Tetragonal BaLaLuO2 from first principles

This crystal was modelled from BaLa2O2 (I4/mmm) by making a 1 + 1 superlattice of La and Lu (100) planes (on the ordered crystal's own axes).

Structure relaxed by r2SCAN in the program VASP. Also run on that structure: the hybrid HSE06 (VASP). Relaxed separately: PBEsol (VASP) and the machine-learned potential SevenNet-0.

Computing times, on virtual CPUs of a shared Intel Xeon server
Method | k-points | One run
r2SCAN (VASP) | 8×8×2 | 2.9 min on 16 CPUs
PBEsol (VASP) | 8×8×2 | 3 min on 8 CPUs
SCAN (VASP) | 8×8×2 | 46 min on 4 CPUs
HSE06 (VASP) | 8×8×2 | 41 min on 16 CPUs
SevenNet-0 | n/a | under 1 s on 1 CPU
One run is the wall time to compute the 10-atom cell from scratch, at fixed geometry with those k-points, plus any analysis of its bands, orbitals and charges, which differs between methods. HSE06 (VASP) takes its exact exchange from every second k-point along each axis.

HSE06 tends to make a metal's bands too wide and its moments too large, so a GGA is often nearer to measurement. The density of states is a broadened average over interpolated bands, and can be 20% or more from the value at the Fermi level itself.

Property | r2SCAN | HSE06 | PBEsol | SevenNet-0
Formation energy (eV/atom) | −2.462 | n/a | −2.277 | −2.320
Volume per atom (Å³) | 30.83 | n/a | 29.46 | 27.33
Bulk modulus (GPa) | n/a | n/a | n/a | 39
Density of states within 0.4 eV of E_F (states/eV per atom) | 0.66 | 0.48 | 0.77 | n/a

It has no band gap in r2SCAN. It has none in HSE06 either.

At 0 K, SevenNet-0 finds a vibration that is very soft or unstable.

The crystal is tetragonal (P4/mmm). Its primitive cell in fractional coordinates:
a, b, c = 4.058, 4.058, 18.725 Å; α, β, γ = 90°, 90°, 90°
O 0.5 0 0.2703
O 0 0.5 0.7297
O 0.5 0 0.7297
O 0 0.5 0.2703
Ba 0 0 0
Ba 0.5 0.5 0.5
Lu 0 0 0.684
Lu 0 0 0.316
La 0.5 0.5 0.2033
La 0.5 0.5 0.7967